Crystal record: ScTi4Ga5 (P4/mmm)

This crystal was modelled from ScTi4In5 (P4/mmm) by replacing In by Ga.

Method
Structure relaxed by PBEsol in the program VASP. Also run on that structure: r2SCAN (GPAW) and MS0 (VASP). Relaxed separately: the machine-learned potential PET-OMat-S.

Computing times, on virtual CPUs of a shared Intel Xeon server
Method | k-points | One run
PBEsol (VASP) | 11×11×2 | not given
r2SCAN (GPAW) | 11×11×2 | 4.2 min on 8 CPUs
MS0 (VASP) | 11×11×2 | not given
PET-OMat-S | n/a | under 1 s on 1 CPU
One run is the wall time to compute the 10-atom cell from scratch, at fixed geometry with those k-points, plus any analysis of its bands, orbitals and charges, which differs between methods.

MS0 is the first meta-GGA “made simple”. The density of states is a broadened average over interpolated bands, and can be 20% or more from the value at the Fermi level itself. The spins were started parallel, and another order may lie lower.

Structure
The crystal is tetragonal (P4/mmm). Its primitive cell in fractional coordinates:
a, b, c = 2.816, 2.816, 19.672 Å; α, β, γ = 90°, 90°, 90°
Sc 0 0 0
Ti 0 0 0.2057
Ti 0 0 0.7943
Ti 0 0 0.4015
Ti 0 0 0.5985
Ga 0.5 0.5 0.5
Ga 0.5 0.5 0.1073
Ga 0.5 0.5 0.8927
Ga 0.5 0.5 0.3037
Ga 0.5 0.5 0.6963

Properties
Property | Method and value
Formation energy (eV/atom) | PBEsol gives −0.531, PET-OMat-S gives −0.479
Spin moment per atom (μB) | PBEsol gives 0.04, r2SCAN gives 0.04, MS0 gives 0.05
Volume per atom (Å³) | PBEsol gives 15.60, PET-OMat-S gives 16.31
Bulk modulus (GPa) | PET-OMat-S gives 103
Density of states at E_F (states/eV per atom) | PBEsol gives 0.74, r2SCAN gives 0.61, MS0 gives 0.59

It has no band gap in PBEsol, and the states at the Fermi level are mainly Ti d.

Stability
At 0 K, PET-OMat-S finds no imaginary vibration in a supercell of 40 atoms.